Relaxed structures from a DFT study of interstitial N in AlP (F-43m)

They can include metastable forms and reference structures, such as a clean host or a free molecule. Learned potentials proposed many of the starting structures, and made any amorphous part.

A periodic cell (Al27NP27, charge -3), relaxed in r2SCAN:
55
Lattice="-8.2175 0 8.2175 0 8.2175 8.2175 -8.2175 8.2175 0" pbc="T T T"
Al -2.746 2.742 0.038
Al -5.485 5.478 0.044
Al -2.738 0.04 2.741
Al -0.037 2.74 2.748
Al -8.175 5.479 2.735
Al -5.477 8.178 2.742
P -4.108 4.106 4.111
P -6.86 6.86 4.121
P -9.572 9.574 4.126
Al -5.479 0.04 5.482
Al -8.182 2.742 5.473
Al -5.483 5.481 5.487
Al -0.042 5.477 5.487
Al -2.743 8.179 5.477
Al -10.949 10.946 5.49
Al -8.22 8.204 5.577
P -9.666 6.764 6.771
P -6.784 9.643 6.787
P -6.859 4.12 6.861
P -4.119 6.861 6.863
P -12.312 9.573 6.866
P -9.571 12.311 6.867
Al -8.219 0.012 8.218
Al -5.473 2.74 8.183
Al -2.732 5.477 8.178
Al -8.216 5.57 8.222
Al -10.86 8.204 8.217
Al -5.574 8.204 8.226
Al -8.216 10.852 8.221
P -12.317 12.33 9.415
P -9.576 4.12 9.578
P -12.316 6.861 9.577
P -15.06 9.596 9.595
P -4.122 9.575 9.574
P -6.864 12.312 9.573
P -9.586 15.072 9.587
P -6.763 6.759 9.675
P -9.65 9.643 9.654
Al -8.211 8.203 10.864
Al -10.951 5.481 10.953
Al -5.485 10.946 10.951
Al -11.226 11.227 11.227
Al -13.414 13.417 11.24
P -9.576 6.861 12.318
P -12.329 9.418 12.326
P -6.862 9.575 12.315
P -15.238 12.33 12.339
N -12.325 12.312 12.331
P -9.416 12.334 12.316
P -12.326 15.242 12.329
Al -13.428 11.227 13.43
Al -11.236 13.421 13.419
P -9.596 9.599 15.058
P -15.068 15.072 15.069
P -12.338 12.333 15.241

A periodic cell (Al27NP27, charge -1), relaxed in r2SCAN:
55
Lattice="-8.2175 0 8.2175 0 8.2175 8.2175 -8.2175 8.2175 0" pbc="T T T"
Al -2.625 0.093 2.698
Al -5.491 2.724 2.767
Al -2.746 5.462 2.764
Al -5.494 8.195 2.763
Al -8.204 10.954 2.762
P -4.119 4.092 4.135
P -6.852 6.822 4.142
P -9.546 9.623 4.147
Al -8.208 2.698 5.51
Al -10.79 5.415 5.473
Al -5.482 5.454 5.522
Al -8.209 8.207 5.51
Al -2.75 8.197 5.51
Al -10.998 10.903 5.508
Al -5.489 10.956 5.494
Al -8.275 13.641 5.536
P -12.391 9.458 6.782
P -6.84 4.067 6.881
P -9.536 6.819 6.902
P -4.114 6.832 6.893
P -6.837 9.581 6.884
P -9.666 12.282 6.908
Al -10.978 2.768 8.213
Al -10.98 8.175 8.205
Al -13.672 10.877 8.223
Al -8.243 10.929 8.243
Al -5.495 13.691 8.21
Al -8.172 5.456 8.269
Al -5.477 8.201 8.263
Al -11.034 13.641 8.317
Al -8.272 16.407 8.283
P -9.587 4.102 9.608
P -12.344 6.824 9.606
P -6.838 6.846 9.621
P -15.085 9.559 9.608
P -9.636 9.562 9.588
P -4.104 9.612 9.598
P -6.841 12.301 9.59
P -9.588 15.021 9.613
P -12.446 12.294 9.654
Al -8.238 8.21 10.962
Al -11 10.951 10.958
Al -8.204 13.66 10.976
Al -13.77 13.822 11.195
P -11.85 14.836 12.044
P -6.895 9.603 12.327
P -9.516 12.229 12.325
P -9.598 6.832 12.354
P -12.343 9.565 12.356
P -15.122 12.289 12.378
N -13.458 14.995 12.627
Al -5.711 8.111 13.707
P -12.313 12.368 15.032
P -9.608 9.578 15.102
P -15.2 15.022 15.17

A periodic cell (Al27NP27, charge +1), relaxed in r2SCAN:
55
Lattice="-8.2175 0 8.2175 0 8.2175 8.2175 -8.2175 8.2175 0" pbc="T T T"
Al -5.503 5.508 0.009
Al -0.213 0.132 0.142
Al -0.207 2.644 2.62
Al -5.471 2.745 2.746
Al -2.687 5.445 2.775
Al -5.229 7.998 2.878
P -4.095 4.111 4.121
P -6.833 6.838 4.106
P -9.634 9.545 4.11
Al -5.538 10.965 5.44
Al -5.493 0.02 5.514
Al -8.208 2.733 5.483
Al -5.476 5.459 5.489
Al -8.211 8.222 5.463
Al -2.727 8.186 5.492
Al -10.899 10.976 5.459
P -9.557 6.823 6.816
P -4.115 6.843 6.848
P -12.21 9.558 6.799
P -6.853 9.584 6.833
P -6.827 4.079 6.87
P -9.553 12.344 6.854
Al -5.212 2.862 8.068
Al -8.205 5.471 8.215
Al -2.712 5.496 8.206
Al -10.869 8.202 8.212
Al -5.488 8.218 8.211
Al -8.19 10.963 8.218
Al -2.83 10.994 8.183
P -9.646 4.133 9.525
P -14.356 9.49 9.545
P -12.21 6.778 9.556
P -6.849 6.844 9.578
N -15.966 9.637 9.594
P -9.549 9.592 9.591
P -4.131 9.592 9.581
P -6.839 12.34 9.598
P -12.254 12.371 9.629
P -9.645 15.052 9.642
Al -5.521 5.454 10.956
Al -8.189 8.218 10.963
Al -2.823 8.195 10.986
Al -10.892 10.959 10.96
Al -8.215 13.692 10.953
P -15.15 12.252 12.228
P -9.557 6.855 12.337
P -12.28 9.623 12.349
P -6.837 9.599 12.339
P -9.569 12.341 12.347
P -12.399 15.043 12.351
Al -16.404 13.718 13.717
Al -10.98 13.698 13.69
P -9.657 9.638 15.039
P -12.407 12.359 15.022
P -15.106 15.208 15.198

A periodic cell (Al27NP27, charge +1, atomic moments summing to 1.1 μB), relaxed in r2SCAN:
55
Lattice="-8.2175 0 8.2175 0 8.2175 8.2175 -8.2175 8.2175 0" pbc="T T T"
Al -5.512 5.508 0.01
Al -0.194 0.088 0.117
Al -0.182 2.639 2.666
Al -5.473 2.743 2.746
Al -8.212 5.477 2.735
Al -2.684 5.447 2.765
Al -5.218 8.052 2.9
P -4.095 4.115 4.112
P -6.836 6.863 4.093
P -9.641 9.535 4.121
Al -5.511 0.014 5.522
Al -8.21 2.739 5.476
Al -5.465 5.487 5.468
Al -8.213 8.222 5.479
Al -2.703 8.194 5.505
Al -10.909 10.974 5.457
Al -5.516 10.956 5.46
P -6.839 4.121 6.842
P -9.572 6.833 6.83
P -4.103 6.849 6.849
P -12.234 9.574 6.805
P -6.852 9.585 6.844
P -9.558 12.334 6.849
Al -5.207 2.939 8.026
Al -8.211 5.485 8.222
Al -10.888 8.215 8.22
Al -5.482 8.216 8.214
Al -8.198 10.96 8.223
Al -2.82 10.987 8.19
Al -10.924 13.711 8.202
P -14.37 9.442 9.378
P -9.623 4.113 9.532
P -12.235 6.795 9.569
P -6.847 6.848 9.584
N -15.993 9.558 9.642
P -9.556 9.593 9.599
P -4.128 9.589 9.585
P -6.842 12.335 9.599
P -12.258 12.379 9.622
P -9.648 15.048 9.644
Al -5.517 5.457 10.959
Al -8.195 8.217 10.967
Al -2.827 8.188 10.99
Al -10.9 10.965 10.965
P -15.126 12.235 12.237
P -9.56 6.849 12.337
P -6.841 9.6 12.339
P -9.569 12.35 12.347
P -12.259 9.62 12.373
P -12.403 15.044 12.364
Al -16.404 13.692 13.699
Al -10.98 13.698 13.698
P -12.397 12.361 15.04
P -9.63 9.645 15.057
P -15.129 15.163 15.166

A periodic cell (Al27NP27, charge +3), relaxed in r2SCAN:
55
Lattice="-8.2175 0 8.2175 0 8.2175 8.2175 -8.2175 8.2175 0" pbc="T T T"
Al -8.059 8.112 0.16
Al -5.683 7.704 2.538
Al -2.795 5.433 2.735
Al -0.238 3.029 2.935
P -4.13 4.053 4.085
P -6.989 6.663 4.115
P -9.586 9.574 4.083
Al -5.476 5.436 5.422
Al -8.257 8.161 5.449
Al -5.626 10.939 5.394
Al -2.753 2.722 5.466
Al -0.074 5.559 5.513
Al -2.404 7.972 5.808
P -6.919 4.14 6.801
P -9.652 6.813 6.785
P -4.163 6.88 6.791
P -6.897 9.546 6.784
P -9.613 12.326 6.819
P -12.358 9.578 6.851
Al -5.285 3.037 7.984
Al -2.699 5.56 8.142
Al -5.501 13.512 8.112
Al -8.251 5.532 8.181
Al -10.99 8.162 8.177
Al -5.51 8.253 8.195
Al -8.26 10.915 8.172
Al -2.765 10.894 8.207
P -12.323 6.663 9.445
P -9.629 4.136 9.514
P -6.896 6.892 9.537
P -9.649 9.546 9.533
P -6.884 12.244 9.549
P -12.306 12.488 9.546
N -15.023 8.767 9.641
P -4.121 9.558 9.569
P -9.576 15.034 9.621
P -14.5 10.224 10.139
Al -11.037 10.942 10.802
Al -5.505 5.612 10.927
Al -2.755 8.206 10.934
Al -8.239 8.255 10.921
Al -5.505 10.907 10.927
Al -8.32 13.512 10.934
P -12.975 9.733 11.667
P -9.641 6.878 12.265
P -6.864 9.56 12.311
P -9.703 12.17 12.313
P -15.104 12.481 12.341
P -12.323 15.084 12.329
Al -11.004 13.629 13.648
Al -5.501 8.208 13.679
Al -8.226 10.896 13.667
P -12.339 12.169 14.95
P -15.032 15.035 15.074
P -9.424 9.557 15.226

A periodic cell (Al27NP27, charge -2, atomic moments summing to 0.6 μB), relaxed in r2SCAN:
55
Lattice="-8.2175 0 8.2175 0 8.2175 8.2175 -8.2175 8.2175 0" pbc="T T T"
Al -2.737 2.741 0.021
Al -5.493 5.478 0.024
Al -2.729 0.061 2.734
Al -0.014 2.74 2.739
Al -8.202 5.477 2.727
Al -2.735 5.471 2.738
Al -5.492 8.155 2.728
P -4.108 4.107 4.111
P -6.865 6.836 4.115
P -9.568 9.597 4.117
Al -5.488 0.061 5.489
Al -8.206 2.742 5.482
Al -5.482 5.471 5.484
Al -8.221 8.207 5.54
Al -2.726 8.155 5.492
Al -10.952 10.954 5.486
Al -8.232 13.693 5.494
P -9.656 6.786 6.781
P -6.795 9.632 6.799
P -6.86 4.116 6.857
P -4.113 6.838 6.864
P -12.321 9.595 6.867
P -9.575 12.321 6.858
Al -8.218 0.008 8.219
Al -5.482 2.74 8.199
Al -2.724 5.475 8.198
Al -8.216 5.554 8.222
Al -10.897 8.207 8.215
Al -5.536 8.206 8.227
Al -8.217 10.885 8.221
P -12.316 12.328 9.462
P -9.577 4.115 9.582
P -12.322 6.839 9.575
P -15.059 9.587 9.594
P -9.639 9.631 9.643
P -4.115 9.597 9.573
P -6.859 12.322 9.582
P -9.589 15.079 9.588
P -6.772 6.781 9.665
Al -8.211 8.206 10.901
Al -5.482 10.956 10.955
Al -11.207 11.125 11.198
Al -13.435 13.495 11.21
P -9.571 6.836 12.325
P -12.327 9.382 12.327
P -6.867 9.599 12.323
P -15.178 12.326 12.34
N -12.325 12.345 12.329
P -9.476 12.329 12.316
P -12.326 15.274 12.329
Al -11.216 13.497 13.448
Al -13.447 11.125 13.458
P -9.597 9.589 15.06
P -15.065 15.079 15.068
P -12.338 12.33 15.193

A periodic cell (Al27NP27, atomic moments summing to 0.5 μB), relaxed in r2SCAN:
55
Lattice="-8.2175 0 8.2175 0 8.2175 8.2175 -8.2175 8.2175 0" pbc="T T T"
Al -8.208 8.21 0.025
Al -2.562 0.093 2.616
Al -8.172 5.441 2.763
Al -2.766 5.456 2.76
Al -5.483 8.197 2.77
Al -8.232 10.939 2.758
P -4.13 4.083 4.131
P -6.841 6.828 4.146
P -9.564 9.598 4.153
Al -8.174 2.681 5.53
Al -5.476 5.455 5.519
Al -8.206 8.198 5.51
Al -2.753 8.202 5.512
Al -11.02 10.893 5.505
Al -5.5 10.946 5.496
Al -8.32 13.639 5.541
Al -10.735 5.328 5.567
P -12.421 9.468 6.79
P -6.833 4.085 6.895
P -9.545 6.835 6.914
P -4.116 6.835 6.892
P -6.855 9.582 6.883
P -9.691 12.275 6.908
Al -11.007 8.186 8.209
Al -5.495 8.197 8.245
Al -8.261 10.93 8.241
Al -2.761 10.956 8.221
Al -5.495 13.677 8.22
Al -8.204 5.446 8.267
Al -13.674 10.933 8.265
Al -11.009 13.678 8.306
P -9.607 4.092 9.608
P -12.354 6.823 9.601
P -6.902 6.869 9.601
P -15.064 9.576 9.623
P -9.674 9.589 9.588
P -4.114 9.578 9.597
P -6.846 12.284 9.586
P -9.515 15.025 9.574
P -12.418 12.407 9.739
Al -8.294 8.225 10.956
Al -5.49 10.929 10.979
Al -10.994 10.973 10.997
Al -5.699 5.591 11.161
P -11.719 14.897 12.176
P -9.624 6.83 12.35
P -6.899 9.578 12.309
P -9.479 12.225 12.34
P -12.341 9.577 12.361
P -15.168 12.274 12.397
N -13.345 14.992 12.489
Al -5.701 8.075 13.64
P -12.324 12.337 15.048
P -9.596 9.574 15.1
P -15.165 15.001 15.123

A periodic cell (Al27NP27, charge +2, atomic moments summing to 0.6 μB), relaxed in r2SCAN:
55
Lattice="-8.2175 0 8.2175 0 8.2175 8.2175 -8.2175 8.2175 0" pbc="T T T"
Al -8.069 8.071 0.148
Al -5.68 7.714 2.537
Al -2.777 5.416 2.727
Al -0.121 2.983 2.892
P -4.127 4.056 4.087
P -6.973 6.66 4.123
P -9.57 9.59 4.076
Al -5.486 5.416 5.438
Al -8.253 8.165 5.441
Al -5.635 10.956 5.369
Al -0.064 5.558 5.509
Al -10.968 10.929 5.464
Al -2.419 7.968 5.797
P -6.9 4.122 6.824
P -9.643 6.817 6.79
P -4.17 6.881 6.792
P -6.899 9.562 6.78
P -9.622 12.338 6.812
P -12.357 9.59 6.86
Al -5.323 2.983 8.092
Al -5.492 13.522 8.113
Al -8.247 5.519 8.185
Al -2.709 5.558 8.153
Al -10.994 8.165 8.179
Al -5.515 8.261 8.19
Al -8.267 10.926 8.166
Al -2.75 10.903 8.212
P -9.607 4.123 9.533
P -12.312 6.661 9.46
P -6.894 6.898 9.54
P -9.654 9.562 9.533
P -6.885 12.252 9.548
P -12.298 12.521 9.545
N -15.046 8.679 9.61
P -4.12 9.564 9.568
P -9.588 15.028 9.618
P -14.582 10.191 10.067
Al -11.065 10.955 10.797
Al -5.497 5.615 10.936
Al -2.739 8.218 10.938
Al -8.244 8.262 10.917
Al -5.504 10.914 10.929
Al -8.32 13.521 10.941
P -13.02 9.784 11.628
P -9.643 6.881 12.262
P -6.865 9.564 12.313
P -9.701 12.168 12.316
P -12.314 15.1 12.336
P -15.106 12.522 12.355
Al -5.495 8.218 13.692
Al -8.223 10.902 13.683
Al -10.998 13.632 13.653
P -12.335 12.169 14.951
P -15.033 15.029 15.062
P -9.431 9.543 15.221

A periodic cell (Al27NP27, charge +1), relaxed in r2SCAN:
55
Lattice="-8.2175 0 8.2175 0 8.2175 8.2175 -8.2175 8.2175 0" pbc="T T T"
Al -2.705 2.724 0.023
Al -5.419 5.455 0.046
Al -2.733 5.448 2.743
Al -8.218 5.588 2.73
Al -2.736 0.058 2.772
Al -8.19 10.947 2.763
Al -5.559 2.971 2.896
P -6.818 6.888 4.138
P -9.566 9.608 4.149
P -4.06 4.186 4.198
Al -8.073 2.978 5.365
Al -10.902 5.461 5.533
Al -5.417 5.583 5.541
Al -8.189 8.238 5.511
Al -5.443 10.947 5.51
Al -10.927 10.968 5.51
Al -8.194 13.637 5.514
Al -13.492 7.993 5.663
P -6.77 4.186 6.891
P -9.557 6.865 6.881
P -4.054 6.945 6.915
P -12.295 9.59 6.877
P -6.826 9.607 6.89
P -9.576 12.323 6.906
Al -8.179 0.055 8.207
Al -8.21 5.464 8.232
Al -13.67 10.969 8.238
Al -10.927 13.737 8.248
Al -10.921 8.223 8.255
Al -5.456 8.274 8.286
Al -8.185 10.963 8.258
P -9.561 4.095 9.608
P -6.79 6.794 9.59
P -12.293 6.857 9.613
P -15.026 9.604 9.601
P -9.549 9.588 9.634
P -12.283 12.331 9.593
P -6.868 12.404 9.599
P -9.587 15.169 9.579
P -4.179 9.674 9.72
Al -8.362 7.983 10.86
Al -13.663 8.233 10.978
Al -10.931 10.969 10.984
Al -13.661 13.644 10.987
P -12.288 9.602 12.343
N -6.828 10.531 12.335
P -9.582 12.413 12.288
P -12.244 15.002 12.323
P -9.619 6.763 12.392
P -6.827 8.914 12.383
P -15.036 12.306 12.357
Al -10.902 8.263 13.718
P -9.449 9.667 14.973
P -12.288 12.315 15.095
P -15.061 15.002 15.132

A periodic cell (Al27NP27, charge +1, atomic moments summing to 1.1 μB), relaxed in r2SCAN:
55
Lattice="-8.2175 0 8.2175 0 8.2175 8.2175 -8.2175 8.2175 0" pbc="T T T"
Al -2.71 2.706 0.031
Al -5.417 5.446 0.056
Al -2.728 5.447 2.743
Al -8.224 5.592 2.733
Al -2.746 0.062 2.776
Al -8.189 10.949 2.766
Al -5.554 2.953 2.873
P -6.818 6.887 4.137
P -9.566 9.606 4.147
P -4.064 4.183 4.196
Al -8.079 2.959 5.406
Al -10.905 5.449 5.532
Al -5.411 5.591 5.539
Al -8.193 8.234 5.508
Al -5.444 10.949 5.509
Al -10.92 10.974 5.505
Al -8.185 13.652 5.506
Al -13.464 7.964 5.712
P -6.754 4.186 6.892
P -9.559 6.859 6.878
P -4.045 6.961 6.906
P -12.291 9.608 6.884
P -6.829 9.605 6.879
P -9.578 12.344 6.896
Al -8.18 0.063 8.212
Al -8.213 5.447 8.222
Al -10.923 8.221 8.248
Al -8.186 10.973 8.236
Al -10.928 13.749 8.245
Al -5.457 8.279 8.278
Al -13.666 10.974 8.256
P -9.563 4.087 9.608
P -6.792 6.781 9.559
P -12.291 6.86 9.616
P -15.024 9.605 9.61
P -9.558 9.608 9.614
P -12.273 12.342 9.597
P -6.882 12.402 9.6
P -9.592 15.177 9.582
P -4.187 9.678 9.721
Al -8.379 7.963 10.782
Al -13.661 8.234 10.984
Al -10.932 10.973 10.99
Al -13.668 13.652 10.985
P -12.288 9.604 12.345
P -9.571 12.402 12.295
P -12.248 15.004 12.331
P -9.603 6.783 12.376
P -6.866 8.88 12.402
N -6.815 10.525 12.357
P -15.035 12.308 12.355
Al -10.885 8.279 13.715
P -9.451 9.681 14.99
P -12.289 12.306 15.101
P -15.058 14.998 15.151

A periodic cell (Al27NP27, charge -1), relaxed in r2SCAN:
55
Lattice="-8.2175 0 8.2175 0 8.2175 8.2175 -8.2175 8.2175 0" pbc="T T T"
Al -2.927 2.883 0.166
Al -5.432 3.034 2.682
Al -8.227 5.552 2.73
P -6.861 6.928 4.107
P -9.619 9.626 4.077
P -4.088 4.26 4.157
Al -5.473 0.09 5.432
Al -8.181 2.775 5.429
Al -2.749 2.805 5.45
Al -10.96 5.509 5.488
Al -5.482 5.553 5.476
Al -8.231 8.294 5.476
P -6.848 4.175 6.825
P -9.593 6.908 6.84
P -4.08 6.855 6.793
P -12.325 9.657 6.834
P -9.57 12.372 6.819
P -6.835 9.627 6.862
Al -5.514 8.113 8.143
Al -8.268 0.116 8.176
Al -5.488 2.804 8.203
Al -8.242 5.506 8.208
Al -2.73 5.508 8.197
Al -13.727 5.578 8.184
Al -10.959 8.279 8.211
Al -8.202 11.023 8.216
P -3.83 9.151 9.288
P -9.543 15.072 9.545
P -9.596 4.2 9.6
P -12.336 6.922 9.578
P -6.888 6.858 9.579
P -15.078 9.66 9.577
P -9.584 9.658 9.576
P -12.33 12.383 9.579
P -6.909 12.476 9.553
N -4.225 10.754 9.685
Al -8.247 2.801 10.94
Al -13.704 8.289 10.95
Al -8.181 8.306 10.939
Al -5.49 5.52 10.956
Al -10.939 5.582 10.972
Al -10.955 11.02 10.956
Al -10.898 16.332 10.971
P -6.752 9.718 12.219
P -9.566 6.976 12.33
P -12.332 9.658 12.325
P -15.083 12.37 12.327
P -9.579 12.394 12.315
P -12.333 15.08 12.351
Al -8.217 5.561 13.68
Al -10.931 8.333 13.735
Al -13.697 11.015 13.707
P -12.356 12.416 15.05
P -15.084 15.193 15.03
P -9.609 9.773 15.072

A periodic cell (Al27NP27, charge -1), relaxed in r2SCAN:
55
Lattice="-8.2175 0 8.2175 0 8.2175 8.2175 -8.2175 8.2175 0" pbc="T T T"
Al -2.746 2.712 0.07
Al -8.21 5.513 2.739
Al -5.488 2.979 2.813
Al -10.96 8.245 2.775
P -6.814 6.856 4.132
P -9.559 9.599 4.139
P -4.017 4.205 4.159
Al -8.005 2.81 5.33
Al -10.902 5.442 5.504
Al -5.42 5.517 5.531
Al -8.185 8.217 5.503
Al -10.947 10.961 5.495
Al -8.199 13.671 5.522
P -12.314 9.565 6.848
P -6.793 4.135 6.876
P -9.553 6.845 6.871
P -4.062 6.914 6.901
P -6.82 9.598 6.876
P -9.574 12.306 6.891
Al -8.216 0.051 8.198
Al -8.184 5.446 8.224
Al -13.663 5.49 8.237
Al -10.918 8.231 8.234
Al -13.668 10.957 8.221
Al -10.928 13.714 8.245
Al -5.455 8.248 8.28
Al -8.177 10.96 8.262
P -9.567 4.116 9.616
P -6.811 6.798 9.577
P -12.288 6.867 9.605
P -15.034 9.597 9.603
P -9.532 9.565 9.63
P -12.28 12.309 9.6
P -6.84 12.414 9.555
P -9.582 15.127 9.599
P -4.173 9.653 9.712
Al -10.915 5.497 10.982
Al -8.245 8.059 10.95
Al -13.664 8.227 10.98
Al -16.406 10.962 10.974
Al -10.903 10.953 10.989
Al -13.655 13.674 10.975
N -6.687 10.7 12.253
P -9.553 12.347 12.33
P -12.256 15.014 12.35
P -9.596 6.8 12.382
P -12.285 9.592 12.354
P -15.037 12.326 12.357
P -7.09 9.096 12.63
Al -13.654 10.961 13.725
Al -10.874 8.27 13.755
Al -13.632 16.271 13.784
P -9.539 9.71 15.079
P -12.295 12.331 15.105
P -15.061 15.014 15.139

A periodic cell (Al64NP64, charge -1), relaxed in r2SCAN:
129
Lattice="-10.9567 0 10.9567 0 10.9567 10.9567 -10.9567 10.9567 0" pbc="T T T"
Al -5.484 2.762 2.738
Al -13.689 10.956 2.74
Al -8.224 10.955 2.731
P -4.104 4.125 4.107
P -6.849 6.853 4.104
P -9.59 9.586 4.105
P -12.321 12.334 4.107
Al -5.338 0.091 5.406
Al -8.224 2.747 5.488
Al -2.708 2.775 5.477
Al -5.481 5.484 5.478
Al -13.665 8.205 5.47
Al -8.219 8.217 5.476
Al -10.952 10.963 5.477
Al -5.485 10.957 5.474
Al -10.955 16.431 5.478
P -6.85 4.115 6.85
P -9.588 6.848 6.846
P -12.313 9.587 6.846
P -6.852 9.588 6.849
P -4.114 6.851 6.851
P -9.582 12.329 6.851
P -15.002 12.383 6.853
P -12.315 15.08 6.857
Al -5.5 2.711 8.207
Al -13.659 5.448 8.219
Al -8.221 5.477 8.222
Al -2.762 5.462 8.224
Al -16.258 8.161 8.207
Al -10.949 8.218 8.223
Al -5.487 8.214 8.223
Al -13.675 10.963 8.219
Al -8.216 10.959 8.223
Al -2.747 10.956 8.222
Al -10.945 13.705 8.223
Al -5.485 13.701 8.215
Al -10.986 19.155 8.242
P -17.853 12.226 9.487
P -9.587 4.102 9.588
P -12.309 6.842 9.592
P -6.853 6.846 9.595
P -15.004 9.587 9.618
P -9.579 9.588 9.595
P -4.122 9.588 9.594
P -12.309 12.333 9.594
P -6.848 12.33 9.594
P -15.092 15.043 9.587
P -9.578 15.076 9.593
P -12.372 17.787 9.607
Al -16.453 10.939 10.917
Al -19.167 13.635 10.903
Al -10.943 5.476 10.966
Al -13.659 8.219 10.979
Al -8.214 8.217 10.974
Al -2.776 8.203 10.977
Al -10.945 10.96 10.967
Al -5.486 10.954 10.972
Al -0.071 10.966 11.006
Al -13.703 13.688 10.952
Al -8.22 13.701 10.961
Al -2.762 13.708 10.965
Al -16.446 16.419 10.965
Al -10.968 16.432 10.956
P -12.331 4.115 12.327
P -9.58 6.842 12.334
P -15.066 6.858 12.319
P -17.811 9.587 12.316
P -12.304 9.59 12.344
P -6.847 9.586 12.348
P -20.553 12.326 12.323
P -15.086 12.312 12.299
P -9.578 12.331 12.338
P -4.119 12.332 12.338
P -17.823 15.023 12.292
P -12.338 15.062 12.323
P -6.845 15.086 12.311
P -9.58 17.802 12.31
P -12.358 20.528 12.347
P -15.107 17.8 12.354
Al -10.954 2.744 13.693
Al -13.695 5.493 13.693
Al -16.438 8.223 13.688
Al -10.932 8.223 13.712
Al -13.709 10.956 13.679
Al -8.212 10.955 13.717
Al -16.442 13.686 13.679
Al -10.967 13.694 13.694
Al -19.154 16.416 13.695
Al -13.712 16.428 13.693
Al -8.22 16.439 13.688
Al -10.95 19.165 13.686
Al -16.487 19.15 13.763
P -12.356 12.334 15.05
P -12.312 17.789 15.048
P -15.016 20.528 15.039
P -12.323 6.855 15.066
P -15.069 9.588 15.063
P -9.592 9.607 15.069
P -17.812 12.324 15.06
P -6.842 12.35 15.07
P -20.547 15.059 15.061
P -15.092 15.067 15.055
P -9.584 15.064 15.053
P -17.908 17.821 15.113
Al -13.694 8.22 16.438
Al -10.971 10.974 16.422
Al -19.174 13.701 16.434
Al -13.719 13.699 16.424
Al -10.951 16.427 16.428
Al -16.471 16.462 16.411
Al -8.288 8.376 16.641
P -17.321 20.333 17.53
P -12.331 9.592 17.809
P -15.076 12.325 17.805
P -9.661 12.395 17.788
P -17.808 15.072 17.806
P -12.328 15.057 17.788
P -14.977 17.728 17.776
P -20.593 17.779 17.825
N -18.942 20.534 18.047
Al -8.461 10.892 19.152
Al -10.988 13.717 19.18
Al -19.178 16.454 19.164
P -15.076 15.077 20.543
P -17.791 17.855 20.497
P -12.357 12.342 20.554
P -20.674 20.535 20.639
Al -16.45 16.469 21.888
Al -19.185 19.192 21.888

A periodic cell (Al64NP64, charge +1), relaxed in r2SCAN:
129
Lattice="-10.9567 0 10.9567 0 10.9567 10.9567 -10.9567 10.9567 0" pbc="T T T"
Al -2.765 0.031 2.75
Al -0.005 2.736 2.74
Al -8.246 5.562 2.707
Al -10.974 8.259 2.733
Al -5.589 2.97 2.862
P -6.848 6.876 4.107
P -9.589 9.604 4.106
P -12.332 12.329 4.115
P -4.074 4.186 4.155
Al -8.104 2.973 5.345
Al -2.734 2.744 5.475
Al -10.965 5.5 5.485
Al -5.45 5.561 5.506
Al -13.655 8.164 5.503
Al -8.22 8.237 5.48
Al -10.957 10.959 5.482
Al -8.22 13.691 5.482
Al -10.966 16.42 5.482
Al -16.26 10.717 5.632
P -9.588 6.863 6.848
P -15.063 12.325 6.845
P -6.807 4.182 6.872
P -4.084 6.911 6.875
P -12.325 9.585 6.851
P -6.848 9.604 6.851
P -9.591 12.328 6.854
P -12.336 15.064 6.86
Al -8.204 0.03 8.181
Al -5.483 2.743 8.213
Al -8.225 5.498 8.224
Al -2.737 5.498 8.22
Al -16.41 8.166 8.248
Al -10.959 8.216 8.224
Al -5.474 8.259 8.237
Al -13.685 10.953 8.226
Al -8.221 10.959 8.222
Al -10.955 13.698 8.221
Al -5.48 13.692 8.225
Al -8.221 16.419 8.228
P -9.582 4.098 9.569
P -12.325 6.838 9.585
P -6.833 6.848 9.578
P -15.063 9.585 9.582
P -9.588 9.586 9.592
P -4.112 9.632 9.617
P -17.798 12.328 9.574
P -12.324 12.329 9.59
P -6.854 12.328 9.598
P -15.059 15.064 9.572
P -9.594 15.063 9.603
P -12.327 17.829 9.587
Al -10.963 0.021 10.945
Al -8.215 2.735 10.947
Al -10.968 5.447 10.942
Al -16.426 5.498 10.947
Al -13.691 8.215 10.949
Al -8.241 8.168 10.926
Al -19.179 8.26 10.935
Al -16.432 16.421 10.947
Al -2.743 8.238 10.959
Al -16.431 10.959 10.95
Al -10.962 10.953 10.954
Al -5.492 10.989 10.992
Al -13.697 13.698 10.954
Al -8.212 13.697 10.962
Al -2.786 13.684 11.003
Al -10.961 16.454 10.953
P -12.34 4.099 12.329
P -9.598 6.814 12.314
P -15.064 6.862 12.323
P -6.827 9.504 12.287
P -17.805 9.603 12.32
P -12.326 9.583 12.322
P -20.547 12.336 12.319
P -15.062 12.326 12.319
P -9.582 12.322 12.337
P -17.802 15.058 12.317
P -12.317 15.065 12.315
P -6.888 15.141 12.296
P -15.051 17.785 12.309
P -9.614 17.87 12.296
P -12.351 20.588 12.324
P -4.237 12.382 12.458
Al -8.392 10.709 13.557
Al -13.688 5.496 13.687
Al -16.432 8.237 13.691
Al -10.999 8.157 13.67
Al -19.176 10.97 13.691
Al -13.695 10.957 13.69
Al -16.432 13.691 13.691
Al -10.962 13.7 13.698
Al -19.181 16.409 13.688
Al -13.688 16.422 13.692
Al -16.429 19.108 13.693
N -6.856 13.261 15.049
P -9.624 15.146 15.015
P -12.314 17.803 15.047
P -15.006 20.449 15.04
P -12.341 6.841 15.082
P -9.654 9.482 15.091
P -15.064 9.602 15.066
P -6.852 11.651 15.079
P -17.805 12.333 15.064
P -12.32 12.327 15.057
P -20.551 15.057 15.069
P -15.059 15.058 15.06
P -17.805 17.768 15.065
Al -13.679 8.256 16.439
Al -16.433 10.97 16.437
Al -10.932 10.982 16.421
Al -13.691 13.692 16.432
Al -16.428 16.409 16.441
Al -19.182 19.104 16.439
P -9.454 12.377 17.663
P -12.304 9.63 17.806
P -15.062 12.336 17.809
P -17.807 15.057 17.812
P -12.312 15.056 17.797
P -20.56 17.782 17.823
P -15.053 17.773 17.813
P -17.825 20.457 17.845
Al -10.906 13.683 19.119
Al -10.955 8.236 19.171
Al -13.69 10.977 19.183
Al -13.682 16.406 19.185
P -12.325 12.357 20.54
P -20.542 20.589 20.512
P -15.069 15.056 20.557
P -17.821 17.803 20.552
